Relaxed structures: BiVC2

The amount of Zr in BiVC2 was varied, by putting it in place of one V atom (5-fold site) in cells of 32 and 16 atoms. In each cell the atoms and the lattice relaxed.

Zr substituting for V (5-fold site) in BiVC2 (P3m1), 12.5% Zr, relaxed in PBE+D3(BJ) (GPAW):
{"group": "P3m1", "cell": {"a": 6.989, "c": 11.957}, "sites": [["Bi", "1a", 0, 0, 0.1807], ["Bi", "1c", "2/3", "1/3", 0.4757], ["Bi", "3d", 0.171, 0.342, 0.4655], ["Bi", "3d", 0.5016, 0.0032, 0.1795], ["C", "1a", 0, 0, 0.5308], ["C", "1a", 0, 0, 0.9096], ["C", "1b", "1/3", "2/3", 0.735], ["C", "1c", "2/3", "1/3", 0.278], ["C", "3d", 0.0004, 0.5002, 0.9122], ["C", "3d", 0.0025, 0.5013, 0.5607], ["C", "3d", 0.1681, 0.3362, 0.2716], ["C", "3d", 0.357, 0.1785, 0.7382], ["V", "1b", "1/3", "2/3", 0.8979], ["V", "3d", 0.001, 0.5005, 0.7338], ["V", "3d", 0.337, 0.1685, 0.8997], ["Zr", "1a", 0, 0, 0.717]]}

Zr substituting for V (5-fold site) in BiVC2 (P3m1), 25% Zr, spin-polarized, relaxed in PBE+D3(BJ) (GPAW):
16
Lattice="3.5116 0 0 -1.7558 3.0411 0 0 0 24.3401" pbc="T T T"
Bi 0 2.027 1.963
C 1.756 1.014 3.07
Bi 1.756 1.014 5.452
C 0 2.027 6.493
Zr 0 2.027 8.769
C 0 0 9.28
V 0 0 11.145
C 0 2.027 11.305
Bi 0 2.027 14.588
C 1.756 1.014 15.698
Bi 1.756 1.014 18.009
C 0 2.027 19.007
C 0 0 21.048
V 0 2.027 21.058
V 0 0 22.993
C 0 2.027 23.144
